Relaxed structures from a DFT study of Sr on Hf's site in HfO2 (P21/c)

They can include metastable forms and reference structures, such as a clean host or a free molecule. Learned potentials proposed many of the starting structures, and made any amorphous part.

A periodic cell (Hf23O48Sr, charge -2), relaxed in HSE06:
72
Lattice="5.9776 -5.1817 -5.2301 5.9776 5.1817 -5.2301 3.3847 0 10.4407" pbc="T T T"
O 8.44 0.831 -7.03
Hf 10.213 -0.2 -6.781
Hf 7.32 -2.799 -6.305
Hf 7.286 2.376 -6.327
O 9.046 -1.69 -6.091
O 10.866 1.22 -5.31
O 6.098 3.776 -5.287
O 11.36 -1.254 -5.108
O 6.229 -1.246 -5.124
O 8.072 -3.265 -4.476
O 8.026 1.75 -4.424
Hf 9.761 -2.351 -4.173
Hf 9.799 2.782 -4.147
Hf 6.869 0.212 -3.718
Hf 11.98 0.216 -3.702
O 8.629 -0.804 -3.438
O 5.291 1.269 -2.757
O 10.408 1.342 -2.716
O 5.17 -3.748 -2.615
O 5.837 -1.324 -2.514
O 10.894 -1.318 -2.499
O 5.642 3.702 -2.45
O 12.704 0.85 -1.809
O 2.502 0.85 -1.805
O 7.608 0.87 -1.81
O 7.675 -4.295 -1.604
Hf 4.231 -0.237 -1.545
Hf 9.327 -0.207 -1.531
Hf 14.443 -0.219 -1.55
Hf 6.443 -2.832 -1.091
Hf 6.416 2.354 -1.088
O 3.038 -1.729 -0.811
O 8.162 -1.708 -0.809
O 8.15 3.431 -0.811
O 4.867 1.243 -0.127
O 9.978 1.261 -0.118
O 5.36 -1.261 0.092
O 10.462 -1.248 0.106
O 7.168 1.724 0.821
O 12.279 1.748 0.809
O 7.14 -3.394 0.879
Hf 8.899 -2.375 1.079
Hf 8.891 2.801 1.066
Sr 0.905 0.133 1.485
Hf 5.994 0.198 1.534
Hf 11.123 0.22 1.512
O 12.845 -0.83 1.734
O 7.754 -0.834 1.782
O 7.731 4.325 1.782
O 2.855 -0.926 1.887
O 9.566 -3.862 2.448
O 4.45 1.349 2.492
O 9.537 1.346 2.485
O 5.092 -1.345 2.749
O 10.032 -1.336 2.706
O 10.055 3.847 2.663
O 6.756 0.88 3.415
Hf 3.358 -0.224 3.71
Hf 8.466 -0.223 3.689
Hf 5.597 -2.802 4.136
Hf 5.556 2.378 4.121
O 7.292 -1.702 4.42
O 7.204 3.49 4.394
O 9.023 -3.843 4.969
O 9.109 1.215 5.095
O 4.029 1.266 5.121
O 4.483 -1.255 5.321
O 6.316 1.713 6.02
Hf 8.071 -2.405 6.306
Hf 8.015 2.791 6.282
Hf 5.146 0.204 6.74
O 6.874 -0.885 7.019

A periodic cell (Hf23O48Sr, charge -1, net moment 1 μB), relaxed in HSE06:
72
Lattice="5.9776 -5.1817 -5.2301 5.9776 5.1817 -5.2301 3.3847 0 10.4407" pbc="T T T"
O 8.445 0.836 -7.027
Hf 10.216 -0.219 -6.81
Hf 7.316 -2.79 -6.299
Hf 7.261 2.371 -6.344
O 9.048 -1.696 -6.099
O 10.868 1.209 -5.335
O 6.103 3.78 -5.28
O 6.199 -1.254 -5.13
O 11.366 -1.251 -5.123
O 8.061 -3.249 -4.458
O 7.996 1.792 -4.398
Hf 9.759 -2.333 -4.174
Hf 9.817 2.658 -4.25
Hf 6.85 0.199 -3.716
Hf 11.999 0.196 -3.698
O 8.632 -0.777 -3.453
O 5.283 1.266 -2.752
O 10.421 1.352 -2.723
O 5.208 -3.773 -2.637
O 5.839 -1.331 -2.521
O 10.895 -1.301 -2.5
O 5.665 3.701 -2.474
O 2.499 0.841 -1.78
O 12.704 0.846 -1.802
O 7.598 0.864 -1.809
O 7.669 -4.319 -1.604
Hf 4.235 -0.241 -1.545
Hf 9.318 -0.207 -1.534
Hf 14.45 -0.216 -1.546
Hf 6.457 -2.822 -1.106
Hf 6.418 2.356 -1.091
O 3.019 -1.731 -0.805
O 8.171 -1.721 -0.821
O 8.165 3.436 -0.836
O 4.864 1.245 -0.121
O 9.97 1.258 -0.117
O 5.361 -1.275 0.082
O 10.45 -1.247 0.115
O 7.166 1.738 0.817
O 12.272 1.728 0.799
O 7.129 -3.397 0.87
Hf 8.88 -2.365 1.096
Hf 8.894 2.802 1.068
Sr 0.987 0.096 1.479
Hf 5.978 0.243 1.51
Hf 11.11 0.206 1.526
O 12.837 -0.841 1.734
O 7.7 -0.844 1.788
O 7.744 4.332 1.773
O 3.091 -0.866 1.883
O 9.565 -3.853 2.466
O 9.52 1.34 2.484
O 4.437 1.379 2.516
O 4.959 -1.294 2.736
O 10.005 -1.328 2.711
O 10.051 3.84 2.671
O 6.722 0.875 3.409
Hf 8.434 -0.221 3.689
Hf 3.365 -0.155 3.839
Hf 5.558 2.402 4.131
Hf 5.585 -2.839 4.161
O 7.246 -1.703 4.406
O 7.214 3.488 4.388
O 9.036 -3.86 4.993
O 9.106 1.212 5.094
O 4.025 1.289 5.161
O 4.492 -1.248 5.343
O 6.316 1.708 6.022
Hf 8.071 -2.422 6.305
Hf 8.013 2.784 6.277
Hf 5.161 0.206 6.77
O 6.874 -0.9 7.032

A periodic cell (Hf23O48Sr, charge +1, net moment 1 μB), relaxed in HSE06:
72
Lattice="5.9776 -5.1817 -5.2301 5.9776 5.1817 -5.2301 3.3847 0 10.4407" pbc="T T T"
O 8.403 0.774 -7.004
Hf 10.136 -0.254 -6.742
Hf 7.267 2.356 -6.348
O 8.946 -1.858 -5.873
O 10.811 1.243 -5.292
O 6.283 -1.31 -5.118
O 11.351 -1.238 -5.117
O 7.983 1.774 -4.408
Hf 9.936 -2.313 -4.096
Hf 9.735 2.763 -4.139
Hf 6.852 0.204 -3.725
Hf 12.003 0.242 -3.721
O 8.638 -0.831 -3.44
O 8.007 -3.138 -3.226
O 5.28 1.269 -2.74
O 10.439 1.344 -2.714
O 5.215 -3.814 -2.566
O 5.769 -1.296 -2.523
O 10.92 -1.303 -2.513
O 5.614 3.713 -2.448
O 7.992 -3.784 -2.08
O 7.641 0.924 -1.865
O 12.813 0.96 -1.929
O 2.426 0.854 -1.724
Hf 14.446 -0.245 -1.579
Hf 4.162 -0.2 -1.535
Hf 9.318 -0.189 -1.539
Hf 6.275 -2.717 -1.07
Hf 6.434 2.354 -1.126
O 8.116 3.6 -0.854
O 3.025 -1.755 -0.814
O 8.055 -1.619 -0.801
O 4.85 1.27 -0.109
O 10.008 1.267 -0.133
O 5.333 -1.27 0.095
O 10.413 -1.27 0.076
O 7.253 -3.615 0.559
O 7.209 1.694 0.736
O 12.36 1.643 0.783
Hf 8.865 -2.389 0.988
Hf 8.899 2.807 1.044
Sr 0.852 0.004 1.428
Hf 6.047 0.207 1.5
Hf 11.108 0.204 1.498
O 7.688 -0.948 1.812
O 2.914 -0.798 1.835
O 7.688 4.243 1.825
O 12.75 -0.955 1.864
O 9.545 -3.854 2.387
O 9.537 1.335 2.454
O 4.545 1.35 2.48
O 9.988 -1.329 2.649
O 10.038 3.844 2.65
O 5.099 -1.343 2.78
O 6.806 0.918 3.371
Hf 3.568 -0.29 3.68
Hf 8.443 -0.223 3.689
Hf 10.578 -2.734 3.956
Hf 5.643 -2.838 4.147
Hf 5.59 2.386 4.132
O 7.304 -1.686 4.486
O 7.144 3.589 4.472
O 9.166 -3.837 4.977
O 4.028 1.235 5.057
O 9.095 1.176 5.103
O 9.44 3.722 5.123
O 4.52 -1.29 5.321
O 6.304 1.673 6.007
Hf 8.074 -2.404 6.328
Hf 7.98 2.761 6.294
Hf 5.134 0.179 6.734
O 6.837 -0.903 7.05

A periodic cell (Hf23O48Sr, charge +2), relaxed in DD-RSH-CAM:
72
Lattice="5.9776 -5.1817 -5.2301 5.9776 5.1817 -5.2301 3.3847 0 10.4407" pbc="T T T"
O 8.594 0.985 -7.111
Hf 10.177 -0.347 -6.832
Hf 7.323 -2.75 -6.226
O 8.98 -1.617 -6.002
O 10.95 1.251 -5.665
O 6.059 3.758 -5.278
O 6.128 -1.246 -5.113
O 11.307 -1.243 -5.11
O 8.076 -3.316 -4.468
O 8.011 1.711 -4.466
Hf 9.851 2.481 -4.494
Hf 9.744 -2.344 -4.11
O 5.461 -4.03 -3.81
Hf 6.849 0.19 -3.707
Hf 12.051 0.166 -3.717
O 8.57 -0.844 -3.382
O 10.484 1.372 -2.847
O 5.284 1.214 -2.74
O 5.696 -1.488 -2.495
O 10.886 -1.289 -2.489
O 5.683 3.693 -2.496
O 2.517 0.943 -1.772
O 7.606 0.89 -1.845
O 12.707 0.856 -1.818
O 7.62 -4.284 -1.729
Hf 14.391 -0.298 -1.525
Hf 4.212 -0.2 -1.496
Hf 9.339 -0.17 -1.543
Hf 6.634 -2.711 -1.062
Hf 6.434 2.364 -1.085
O 8.111 3.53 -0.797
O 8.22 -1.632 -0.718
O 2.872 -1.547 -0.628
O 9.965 1.303 -0.178
O 4.868 1.273 -0.089
O 5.351 -1.28 0.105
O 10.45 -1.22 0.153
O 12.236 1.741 0.732
O 7.167 -3.419 0.849
O 7.199 1.722 0.773
Hf 8.913 2.799 1.057
Hf 8.903 -2.314 1.202
Sr 1.436 -0.237 1.377
Hf 11.132 0.219 1.521
Hf 5.996 0.302 1.509
O 7.648 -0.857 1.838
O 12.766 -0.942 1.807
O 7.723 4.278 1.83
O 3.62 -1.18 2.167
O 9.557 1.333 2.47
O 4.377 1.363 2.571
O 9.511 -3.818 2.658
O 10 3.847 2.697
O 10 -1.277 2.752
O 4.886 -1.164 2.817
O 6.728 0.96 3.358
Hf 8.411 -0.164 3.675
Hf 3.318 -0.054 3.976
Hf 5.576 -2.86 4.13
Hf 10.608 2.371 4.072
Hf 5.526 2.414 4.175
O 7.169 -1.619 4.413
O 7.161 3.497 4.451
O 9.116 1.226 5.084
O 8.962 -3.923 5.199
O 3.964 1.348 5.276
O 4.447 -1.197 5.391
O 6.316 1.644 5.994
Hf 7.901 -2.241 6.249
Hf 7.996 2.754 6.286
Hf 5.104 0.257 6.858
O 6.75 -0.897 7.158

A periodic cell (Hf23O48Sr), relaxed in DD-RSH-CAM:
72
Lattice="5.9776 -5.1817 -5.2301 5.9776 5.1817 -5.2301 3.3847 0 10.4407" pbc="T T T"
O 8.404 0.772 -7.013
Hf 10.144 -0.248 -6.734
Hf 7.271 2.365 -6.353
O 8.928 -1.88 -5.864
O 10.873 1.222 -5.352
O 6.274 -1.304 -5.125
O 11.294 -1.271 -5.08
O 7.998 1.785 -4.445
Hf 9.781 2.748 -4.206
Hf 9.819 -2.325 -4.03
Hf 6.867 0.223 -3.739
Hf 12.002 0.236 -3.744
O 8.662 -0.732 -3.479
O 7.934 -3.137 -3.013
O 5.28 1.286 -2.744
O 10.46 1.353 -2.746
O 5.179 -3.806 -2.613
O 5.769 -1.279 -2.545
O 10.88 -1.319 -2.498
O 5.615 3.732 -2.436
O 7.906 -4.062 -1.927
O 7.619 0.933 -1.867
O 12.79 0.93 -1.916
O 2.432 0.853 -1.754
Hf 9.317 -0.158 -1.551
Hf 14.438 -0.244 -1.58
Hf 4.181 -0.212 -1.545
Hf 6.412 -2.748 -1.188
Hf 6.401 2.358 -1.102
O 3.028 -1.754 -0.842
O 8.11 -1.614 -0.813
O 8.107 3.568 -0.836
O 10.011 1.279 -0.153
O 4.837 1.249 -0.101
O 5.362 -1.287 0.05
O 10.429 -1.256 0.086
O 7.222 -3.541 0.635
O 7.202 1.685 0.735
O 12.351 1.654 0.764
Hf 8.864 -2.377 0.988
Hf 8.884 2.803 1.032
Sr 0.907 0.041 1.435
Hf 6.022 0.191 1.486
Hf 11.12 0.207 1.49
O 2.951 -0.86 1.807
O 7.706 -0.912 1.797
O 7.686 4.249 1.818
O 12.749 -0.958 1.868
O 9.553 -3.849 2.381
O 9.553 1.34 2.442
O 4.532 1.336 2.488
O 9.982 -1.322 2.649
O 10.023 3.851 2.643
O 5.119 -1.328 2.775
O 6.804 0.927 3.359
Hf 3.527 -0.292 3.665
Hf 8.437 -0.209 3.674
Hf 10.578 -2.734 3.944
Hf 5.646 -2.824 4.127
Hf 5.581 2.382 4.131
O 7.315 -1.693 4.461
O 7.154 3.576 4.468
O 9.172 -3.835 4.96
O 4.054 1.232 5.068
O 9.108 1.185 5.089
O 9.445 3.734 5.123
O 4.5 -1.291 5.314
O 6.322 1.672 5.998
Hf 8.077 -2.405 6.317
Hf 7.987 2.776 6.294
Hf 5.137 0.18 6.723
O 6.839 -0.904 7.035

A periodic cell (Hf23O48Sr, charge -2), relaxed in DD-RSH-CAM:
72
Lattice="5.9776 -5.1817 -5.2301 5.9776 5.1817 -5.2301 3.3847 0 10.4407" pbc="T T T"
O 8.445 0.843 -7.044
Hf 10.21 -0.196 -6.784
Hf 7.324 -2.795 -6.305
Hf 7.287 2.379 -6.326
O 9.041 -1.675 -6.078
O 10.875 1.222 -5.312
O 6.089 3.771 -5.288
O 11.35 -1.255 -5.104
O 6.22 -1.248 -5.119
O 8.08 -3.274 -4.49
O 8.033 1.737 -4.437
Hf 9.758 -2.352 -4.174
Hf 9.794 2.778 -4.147
Hf 6.871 0.208 -3.715
Hf 11.984 0.213 -3.701
O 8.622 -0.815 -3.425
O 5.299 1.268 -2.76
O 10.418 1.339 -2.72
O 5.178 -3.749 -2.615
O 5.825 -1.321 -2.51
O 10.885 -1.316 -2.495
O 5.631 3.7 -2.445
O 2.509 0.861 -1.819
O 7.613 0.88 -1.821
O 12.711 0.859 -1.821
O 7.682 -4.283 -1.615
Hf 4.226 -0.234 -1.545
Hf 9.323 -0.203 -1.531
Hf 14.439 -0.218 -1.549
Hf 6.448 -2.829 -1.09
Hf 6.419 2.357 -1.087
O 3.031 -1.72 -0.799
O 8.156 -1.697 -0.797
O 8.143 3.44 -0.797
O 4.877 1.245 -0.13
O 9.988 1.263 -0.122
O 5.349 -1.263 0.096
O 10.452 -1.249 0.109
O 7.175 1.714 0.809
O 12.284 1.738 0.797
O 7.147 -3.404 0.867
Hf 8.896 -2.377 1.077
Hf 8.888 2.799 1.065
Sr 0.909 0.129 1.483
Hf 5.999 0.194 1.536
Hf 11.127 0.218 1.512
O 12.837 -0.84 1.745
O 7.748 -0.844 1.795
O 7.725 4.315 1.795
O 2.85 -0.942 1.901
O 9.575 -3.863 2.443
O 4.461 1.348 2.488
O 9.546 1.344 2.481
O 10.023 -1.334 2.709
O 10.046 3.849 2.665
O 5.085 -1.342 2.753
O 6.762 0.889 3.404
Hf 3.353 -0.222 3.709
Hf 8.462 -0.221 3.69
Hf 5.602 -2.799 4.135
Hf 5.561 2.381 4.122
O 7.287 -1.693 4.432
O 7.197 3.498 4.405
O 9.033 -3.839 4.963
O 9.119 1.214 5.092
O 4.039 1.268 5.118
O 4.473 -1.256 5.324
O 6.324 1.703 6.008
Hf 8.067 -2.409 6.306
Hf 8.012 2.79 6.281
Hf 5.149 0.202 6.74
O 6.868 -0.894 7.032

A periodic cell (Hf23O48Sr, charge -1, net moment 1 μB), relaxed in DD-RSH-CAM:
72
Lattice="5.9776 -5.1817 -5.2301 5.9776 5.1817 -5.2301 3.3847 0 10.4407" pbc="T T T"
O 8.452 0.847 -7.041
Hf 10.216 -0.215 -6.812
Hf 7.317 -2.787 -6.299
Hf 7.261 2.374 -6.343
O 9.042 -1.681 -6.084
O 10.875 1.212 -5.335
O 6.095 3.774 -5.281
O 6.191 -1.255 -5.123
O 11.356 -1.254 -5.117
O 8.071 -3.257 -4.473
O 8.006 1.778 -4.413
Hf 9.82 2.653 -4.253
Hf 9.757 -2.335 -4.171
Hf 6.852 0.198 -3.713
Hf 12.002 0.195 -3.699
O 8.624 -0.789 -3.44
O 5.29 1.262 -2.752
O 10.432 1.346 -2.73
O 5.212 -3.771 -2.637
O 5.829 -1.327 -2.519
O 10.888 -1.297 -2.496
O 5.656 3.699 -2.468
O 2.507 0.853 -1.794
O 7.603 0.873 -1.819
O 12.711 0.858 -1.817
O 7.678 -4.308 -1.616
Hf 4.23 -0.239 -1.541
Hf 9.315 -0.203 -1.534
Hf 14.448 -0.212 -1.541
Hf 6.461 -2.821 -1.108
Hf 6.421 2.36 -1.091
O 3.011 -1.724 -0.792
O 8.166 -1.711 -0.808
O 8.158 3.45 -0.82
O 4.876 1.245 -0.122
O 9.979 1.263 -0.123
O 5.354 -1.281 0.081
O 10.442 -1.249 0.117
O 7.17 1.723 0.806
O 12.277 1.72 0.782
O 7.14 -3.408 0.856
Hf 8.88 -2.366 1.097
Hf 8.889 2.795 1.068
Sr 0.98 0.099 1.477
Hf 5.974 0.233 1.517
Hf 11.113 0.206 1.522
O 12.828 -0.853 1.749
O 7.694 -0.855 1.802
O 7.738 4.32 1.789
O 3.085 -0.877 1.889
O 9.574 -3.855 2.462
O 9.531 1.338 2.48
O 4.446 1.381 2.514
O 4.94 -1.292 2.736
O 9.997 -1.324 2.713
O 10.039 3.842 2.674
O 6.732 0.885 3.397
Hf 8.431 -0.221 3.691
Hf 3.364 -0.152 3.836
Hf 5.56 2.402 4.129
Hf 5.586 -2.83 4.154
O 7.242 -1.693 4.421
O 7.207 3.496 4.402
O 9.044 -3.854 4.987
O 9.117 1.211 5.091
O 4.033 1.288 5.157
O 4.478 -1.247 5.349
O 6.325 1.697 6.008
Hf 8.067 -2.426 6.304
Hf 8.014 2.783 6.279
Hf 5.164 0.206 6.773
O 6.868 -0.909 7.047

A periodic cell (Hf23O48Sr, charge +1, net moment 1 μB), relaxed in DD-RSH-CAM:
72
Lattice="5.9776 -5.1817 -5.2301 5.9776 5.1817 -5.2301 3.3847 0 10.4407" pbc="T T T"
O 8.422 0.798 -7.034
Hf 10.136 -0.248 -6.747
Hf 7.269 2.358 -6.349
O 8.942 -1.844 -5.86
O 10.818 1.25 -5.292
O 6.268 -1.311 -5.119
O 11.344 -1.23 -5.113
O 8.002 1.743 -4.441
Hf 9.939 -2.305 -4.095
Hf 9.724 2.761 -4.139
Hf 6.863 0.198 -3.727
Hf 12.014 0.247 -3.725
O 8.632 -0.85 -3.418
O 8.023 -3.172 -3.248
O 5.293 1.262 -2.747
O 10.453 1.344 -2.721
O 5.227 -3.811 -2.563
O 5.764 -1.298 -2.519
O 10.914 -1.3 -2.512
O 5.603 3.709 -2.441
O 7.994 -3.767 -2.097
O 7.654 0.945 -1.886
O 12.826 0.978 -1.948
O 2.442 0.877 -1.75
Hf 14.439 -0.246 -1.579
Hf 4.159 -0.195 -1.538
Hf 9.313 -0.186 -1.539
Hf 6.269 -2.705 -1.059
Hf 6.44 2.356 -1.124
O 3.003 -1.721 -0.787
O 8.04 -1.6 -0.782
O 8.11 3.605 -0.819
O 4.861 1.276 -0.115
O 10.021 1.27 -0.139
O 5.314 -1.268 0.102
O 10.402 -1.274 0.077
O 7.263 -3.623 0.54
O 7.219 1.677 0.722
O 12.376 1.627 0.76
Hf 8.861 -2.387 0.985
Hf 8.894 2.805 1.048
Sr 0.838 -0.011 1.427
Hf 6.05 0.206 1.504
Hf 11.114 0.203 1.492
O 7.677 -0.964 1.832
O 7.678 4.231 1.844
O 12.741 -0.971 1.878
O 2.87 -0.849 1.889
O 9.56 -3.848 2.382
O 4.547 1.346 2.475
O 9.551 1.334 2.451
O 9.982 -1.322 2.655
O 10.026 3.851 2.653
O 5.09 -1.333 2.788
O 6.816 0.934 3.354
Hf 3.564 -0.295 3.691
Hf 8.439 -0.22 3.69
Hf 10.585 -2.728 3.953
Hf 5.649 -2.837 4.143
Hf 5.591 2.385 4.129
O 7.293 -1.671 4.502
O 7.132 3.6 4.488
O 9.182 -3.836 4.97
O 4.038 1.238 5.053
O 9.11 1.175 5.096
O 9.427 3.712 5.123
O 4.51 -1.293 5.326
O 6.317 1.654 5.985
Hf 8.069 -2.403 6.326
Hf 7.976 2.753 6.295
Hf 5.136 0.177 6.734
O 6.827 -0.92 7.068
